Relaxed structures: CaIn2Ge2

Films of CaIn2Ge2 with (11-20) faces were cut to different thicknesses. Each has the bulk's composition, and bare surfaces. Indices refer to the conventional cell of the ordered crystal (P-3m1). The in-plane lattice was held at the bulk's, and all atoms relaxed.

The (11-20) surface of CaIn2Ge2 (P-3m1), 4.4 Å film, relaxed in r2SCAN:
10
Lattice="7.3412 0 0 0 7.6916 0 0 0 15.2127" pbc="T T F"
Ge 1.887 1.34 6.255
Ge 5.454 6.352 6.255
In 4.618 1.237 6.641
In 2.723 6.455 6.641
Ca 0 3.846 7.011
Ca 0 0 8.202
In 2.723 2.609 8.571
In 4.618 5.083 8.571
Ge 5.454 2.506 8.958
Ge 1.887 5.186 8.958

The (11-20) surface of CaIn2Ge2 (P-3m1), 4.4 Å film, relaxed in PBEsol:
10
Lattice="7.1869 0 0 0 7.6719 0 0 0 15.2127" pbc="T T F"
Ge 1.82 1.335 6.242
Ge 5.367 6.337 6.242
In 4.543 1.237 6.646
In 2.644 6.435 6.646
Ca 0 3.836 6.992
Ca 0 0 8.221
In 2.644 2.599 8.566
In 4.543 5.073 8.566
Ge 5.367 2.501 8.97
Ge 1.82 5.171 8.97

The (11-20) surface of CaIn2Ge2 (P-3m1), 6.6 Å film, relaxed in r2SCAN:
15
Lattice="7.3412 0 0 0 7.6916 0 0 0 17.4253" pbc="T T F"
Ge 1.983 1.438 6.195
Ge 5.359 6.254 6.195
In 4.676 1.183 6.547
In 2.665 6.509 6.547
Ca 0 3.846 6.634
Ca 0 0 8.713
In 2.583 2.352 8.713
Ge 5.544 2.654 8.713
Ge 1.797 5.037 8.713
In 4.758 5.34 8.713
Ca 0 3.846 10.791
In 4.676 1.183 10.878
In 2.665 6.509 10.878
Ge 1.983 1.438 11.231
Ge 5.359 6.254 11.231

The (11-20) surface of CaIn2Ge2 (P-3m1), 6.6 Å film, relaxed in PBEsol:
15
Lattice="7.1869 0 0 0 7.6719 0 0 0 17.4253" pbc="T T F"
Ge 1.892 1.413 6.196
Ge 5.295 6.259 6.196
In 4.596 1.2 6.546
In 2.591 6.472 6.546
Ca 0 3.836 6.623
Ca 0 0 8.713
In 2.487 2.31 8.713
Ge 5.425 2.661 8.713
Ge 1.762 5.011 8.713
In 4.7 5.362 8.713
Ca 0 3.836 10.802
In 4.596 1.2 10.879
In 2.591 6.472 10.879
Ge 1.892 1.413 11.23
Ge 5.295 6.259 11.23

The (11-20) surface of CaIn2Ge2 (P-3m1), 8.9 Å film, relaxed in r2SCAN:
20
Lattice="7.3412 0 0 0 7.6916 0 0 0 19.638" pbc="T T F"
Ge 1.945 1.399 6.246
Ge 5.396 6.293 6.246
In 4.632 1.195 6.576
In 2.709 6.496 6.576
Ca 0 3.846 6.713
Ca 0 0 8.567
In 2.639 2.51 8.68
Ge 5.584 2.6 8.727
Ge 1.757 5.091 8.727
In 4.703 5.182 8.68
Ge 1.757 1.245 10.911
Ge 5.584 6.446 10.911
In 4.703 1.336 10.958
In 2.639 6.355 10.958
Ca 0 3.846 11.071
Ca 0 0 12.925
In 2.709 2.65 13.062
In 4.632 5.041 13.062
Ge 5.396 2.447 13.392
Ge 1.945 5.245 13.392

The (11-20) surface of CaIn2Ge2 (P-3m1), 8.9 Å film, relaxed in PBEsol:
20
Lattice="7.1869 0 0 0 7.6719 0 0 0 19.638" pbc="T T F"
Ge 1.875 1.395 6.25
Ge 5.312 6.277 6.25
In 4.559 1.194 6.59
In 2.628 6.478 6.59
Ca 0 3.836 6.704
Ca 0 0 8.564
In 2.574 2.505 8.682
Ge 5.508 2.594 8.741
Ge 1.679 5.078 8.741
In 4.613 5.167 8.682
Ge 1.679 1.242 10.897
Ge 5.508 6.43 10.897
In 4.613 1.331 10.956
In 2.574 6.341 10.956
Ca 0 3.836 11.074
Ca 0 0 12.934
In 2.628 2.642 13.048
In 4.559 5.03 13.048
Ge 5.312 2.441 13.388
Ge 1.875 5.231 13.388
